Relaxed structures: ZrTi3O8

In ZrTi3O8, one Ti atom in 6 (site 3 of 3) was replaced by Nb or Pd. All runs used one cell of 24 atoms, in which the atoms and the lattice relaxed.

Nb substituting for Ti (site 3 of 3) in ZrTi3O8 (Pm), 1 in 6, spin-polarized, relaxed in r2SCAN (doubtful):
24
Lattice="6.1583 -3.8785 0.0049 -6.1583 -3.8785 -0.0049 -0.0078 3.8785 -9.1242" pbc="T T T"
O -3.08 0.002 -8.244
O 3.078 -0.002 -8.239
Ti -3.032 -1.939 -7.811
Ti 3.002 -1.939 -7.806
O -1.536 -1.939 -6.798
O 1.508 -1.939 -6.798
O 4.598 -1.939 -6.837
O 1.532 1.939 -6.843
Ti -0.016 -1.939 -5.806
Nb -0.016 1.939 -5.83
O -0.013 -3.876 -5.364
O -0.013 -0.002 -5.364
O -0.013 -1.939 -3.855
O -0.014 -5.818 -3.833
Ti 0.008 -3.843 -3.386
Ti 0.008 -0.035 -3.386
O 1.505 -3.836 -2.413
O 1.505 -0.043 -2.413
O -1.439 -3.832 -2.329
O -1.439 -0.046 -2.329
Zr -3.073 -3.877 -1.245
Zr 3.085 -3.88 -1.241
O -3.218 -1.939 -0.659
O 3.139 -1.939 -0.655

Nb substituting for Ti (site 3 of 3) in ZrTi3O8 (Pm), 1 in 6, spin-polarized, relaxed in PBEsol:
24
Lattice="6.14 -3.8682 0.0036 -6.14 -3.8682 -0.0036 -0.0059 3.8682 -9.0916" pbc="T T T"
O -3.075 0.001 -8.207
O 3.065 -0.001 -8.203
Ti -3.026 -1.934 -7.786
Ti 2.994 -1.934 -7.781
O -1.535 -1.934 -6.781
O 1.505 -1.934 -6.776
O 4.58 -1.934 -6.817
O 1.531 1.934 -6.818
Ti -0.017 -1.934 -5.782
Nb -0.016 1.934 -5.802
O -0.019 -3.865 -5.354
O -0.019 -0.004 -5.354
O -0.013 -5.802 -3.816
O -0.011 -1.934 -3.837
Ti 0.011 -3.832 -3.379
Ti 0.011 -0.036 -3.379
O 1.508 -3.825 -2.407
O 1.508 -0.043 -2.407
O -1.429 -3.82 -2.313
O -1.429 -0.048 -2.313
Zr -3.061 -3.866 -1.239
Zr 3.079 -3.87 -1.235
O -3.211 -1.934 -0.655
O 3.136 -1.934 -0.653
